Relaxed structures: La2ScAlO6

Films of La2ScAlO6 with (11-20) faces were cut to different thicknesses. Each has the bulk's composition, and bare surfaces. The in-plane lattice was held at the bulk's, and all atoms relaxed.

The (11-20) surface of La2ScAlO6 (R-3), 5.6 Å film, relaxed in PBE (VASP):
20
Lattice="5.5553 0 0 -0.1203 7.8979 0 0 0 18.3573" pbc="T T F"
O 0.802 3.885 6.77
O 4.307 7.839 6.9
La 5.404 1.954 7.728
La -0.086 5.981 7.695
O 2.896 1.885 7.932
Sc 2.472 3.941 7.855
O 2.505 6.019 7.872
Al 2.844 7.869 8.026
O 1.166 0.097 8.681
O 4.395 4.077 8.732
O 3.758 7.77 9.625
O 1.551 3.852 9.677
Al 5.309 3.978 10.331
O 5.377 2.064 10.425
Sc 0.245 0.008 10.503
O 0.092 5.828 10.485
La 2.869 1.995 10.63
La 2.683 5.866 10.663
O 3.845 4.008 11.457
O 1.916 0.064 11.587

The (11-20) surface of La2ScAlO6 (R-3), 8.4 Å film, relaxed in PBE (VASP):
30
Lattice="5.5553 0 0 -0.1203 7.8979 0 0 0 21.1648" pbc="T T F"
O 0.698 4.005 6.797
O 4.418 0.005 6.891
O 2.56 1.856 7.679
La 5.453 1.907 7.718
Sc 2.46 3.916 7.76
La 5.332 5.925 7.798
O 2.763 5.987 7.925
Al 2.897 0.016 7.95
O 1.006 7.839 8.717
O 4.323 3.722 8.954
O 3.797 0.179 9.54
O 1.524 3.967 9.537
O 5.288 5.839 10.417
Sc 0 0 10.582
La 2.733 2.057 10.599
Al -0.06 3.949 10.582
La 2.702 5.841 10.565
O 0.147 2.058 10.748
O 3.911 3.931 11.628
O 1.638 7.719 11.625
O 1.112 4.176 12.21
O 4.429 0.059 12.448
O 2.672 1.911 13.24
Al 2.538 7.881 13.215
La 0.103 1.973 13.367
Sc 2.975 3.982 13.405
La -0.018 5.991 13.447
O 2.875 6.042 13.486
O 1.017 7.893 14.274
O 4.737 3.893 14.368

The (11-20) surface of La2ScAlO6 (R-3), 11.2 Å film, relaxed in PBE (VASP):
40
Lattice="5.5553 0 0 -0.1203 7.8979 0 0 0 23.9724" pbc="T T F"
O 0.706 3.998 6.796
O 4.322 7.885 6.89
O 2.543 1.833 7.63
La 5.474 1.891 7.705
Sc 2.466 3.893 7.769
La 5.345 5.91 7.794
Al 2.917 0.014 7.944
O 2.778 5.975 7.936
O 1.043 7.828 8.752
O 4.317 3.655 8.949
O 3.809 0.201 9.535
O 1.515 3.94 9.539
O 5.247 5.825 10.332
La 2.691 5.872 10.544
La 2.727 2.036 10.613
Al 5.448 3.94 10.563
Sc -0.088 7.876 10.583
O 0.146 2.047 10.793
O 3.85 3.955 11.631
O 1.597 7.612 11.791
O 1 4.235 12.181
O 4.302 7.891 12.341
O 2.571 1.902 13.179
Al 2.825 0.009 13.409
La -0.01 1.913 13.359
Sc 2.685 3.971 13.389
La 5.461 5.975 13.428
O 2.905 6.021 13.641
O 1.202 0.009 14.433
O 4.464 3.748 14.438
O 3.956 0.293 15.023
O 1.554 4.019 15.221
Al 5.355 3.935 16.028
O 5.375 5.872 16.036
Sc 0.252 0.056 16.203
La 2.807 5.937 16.178
O 0.175 2.116 16.342
La 2.798 2.058 16.267
O 3.831 3.962 17.083
O 1.892 7.849 17.176
